Monoclinic Ni6Si7Ge from first principles

This crystal was modelled from Ni3Si4 (R-3m) by replacing 12.5% of the Si by Ge in an ordered pattern.

How was it computed?
VASP relaxed the cell in r2SCAN, with PBE PAW potentials (Si, Ni, Ge_d), a 500 eV cutoff, Gaussian smearing of 0.1 eV. A copy was also relaxed with PBEsol (VASP) and the machine-learned potential PET-OMat-S.

Computing times, on virtual CPUs of a shared Intel Xeon server
Method | k-points | One run
r2SCAN (VASP) | 9×5×4 | not given
r2SCAN (GPAW) | 9×5×4 | 6.3 min on 8 CPUs
PBEsol (VASP) | 9×5×4 | not given
PET-OMat-S | n/a | under 1 s on 1 CPU
One run is the wall time to compute the 14-atom cell from scratch, at fixed geometry with those k-points, plus any analysis of its bands, orbitals and charges, which differs between methods.

The properties listed below are for a state with no moment on Ni. The density of states is a broadened average over interpolated bands, and can be 20% or more from the value at the Fermi level itself.

Where are the atoms?
The crystal is monoclinic, Pm (No. 6), with a = 6.268 Å, b = 3.640 Å, c = 8.228 Å, β = 104.8°. Its sites are Ge 1a (0.198, 0, 0.593); Si 1b (0.697, 1/2, 0.587), 1b (0.304, 1/2, 0.404), 1a (0.799, 0, 0.407), 1b (0.881, 1/2, 0.144), 1a (0.386, 0, 0.152), 1a (0.622, 0, 0.861), 1b (0.113, 1/2, 0.853); Ni 1a (0.004, 0, 0.999), 1b (0.495, 1/2, 0.001), 1a (0.095, 0, 0.294), 1b (0.602, 1/2, 0.296), 1b (0.412, 1/2, 0.706), 1a (0.891, 0, 0.703).

What is known of its stability?
At 0 K, PET-OMat-S finds no imaginary vibration in a supercell of 56 atoms. Its r2SCAN energy of mixing from Ni3Si4 and Ni3Ge4 in the R-3m structure is +19 meV/atom.

What does the calculation predict?
Formation energy (eV/atom): r2SCAN gives −0.330, PBEsol gives −0.437, PET-OMat-S gives −0.333
Volume per atom (Å³): r2SCAN gives 12.96, PBEsol gives 12.91, PET-OMat-S gives 13.25
Bulk modulus (GPa): PET-OMat-S gives 151
Density of states within 0.4 eV of E_F (states/eV per atom): r2SCAN gives 0.31, PBEsol gives 0.32

It has no band gap in r2SCAN.